LuScCu2O4 (P-3m1)

LuScCu2O4 was derived from YScCu2O4 (P-3m1) by replacing Y by Lu.

Our DFT code relaxed the cell in r2SCAN, with our DFT code's soft PAW datasets, plane waves to 500 eV, Gaussian smearing of 0.02 eV. That geometry also served for the hybrid HSE06 (VASP) and the hybrid HISS+SOC (our DFT code). A copy was also relaxed with PBEsol (our DFT code).

Computing times, on virtual CPUs of a shared AMD EPYC server
Method | k-points | One run
r2SCAN (our DFT code) | 9×9×2 | 19 s on 1 CPU
PBEsol (our DFT code) | 9×9×2 | 14 s on 1 CPU
r2SCAN+D3(BJ) (our DFT code) | 9×9×2 | 14 s on 1 CPU
HSE06 (VASP) | 5×5×1 | not given
HISS+SOC (our DFT code) | 5×5×1 | 2.7 min on 2 CPUs
HSE06+BSE (VASP) | 9×9×2 | not given
One run is the wall time to compute the 8-atom cell from scratch, at fixed geometry with those k-points, plus any analysis of its bands, orbitals and charges, which differs between methods. The time of a method with +BSE in its name includes its semilocal bands and screening, but not the run whose gap it borrows.

HISS is a doubly range-separated hybrid on PBE, with exact exchange only at middle range.

The crystal is trigonal (P-3m1). Its primitive cell in POSCAR format:
LuScCu2O4
1.0
3.3236 0 0
-1.6618 2.8783 0
0 0 11.3725
O Sc Cu Lu
4 1 2 1
Direct
0.3333 0.6667 0.0949
0.6667 0.3333 0.9051
0.3333 0.6667 0.4146
0.6667 0.3333 0.5854
0 0 0.5
0.3333 0.6667 0.2551
0.6667 0.3333 0.7449
0 0 0

Lu has 6 O at 2.20 Å; Sc has 6 O at 2.15 Å.

At 0 K, r2SCAN finds no imaginary vibration at the zone centre.

Property | Method and value
Band gap (eV) | r2SCAN gives 2.70, HSE06 gives 3.81, PBEsol gives 2.48, HISS+SOC gives 4.40
Formation energy (eV/atom) | r2SCAN gives −2.572, PBEsol gives −2.377
Volume per atom (Å³) | r2SCAN gives 13.60, PBEsol gives 13.42
Mean static permittivity | r2SCAN gives 12.2, PBEsol gives 13.2
Bulk modulus (GPa) | PBEsol gives 140
Harmonic-mean electron mass (m_e) | r2SCAN gives 0.960, PBEsol gives 0.893
Long-wavelength refractive index | r2SCAN gives 2.27, PBEsol gives 2.39
Shear modulus (GPa) | PBEsol gives 41

In r2SCAN the valence edge is mainly Cu d. LDA+U in the program VASP disagrees on the harmonic-mean electron mass, giving 0.593 m_e. Local-orbital PBEsol in the program CP2K disagrees on the harmonic-mean electron mass, giving 0.632 m_e.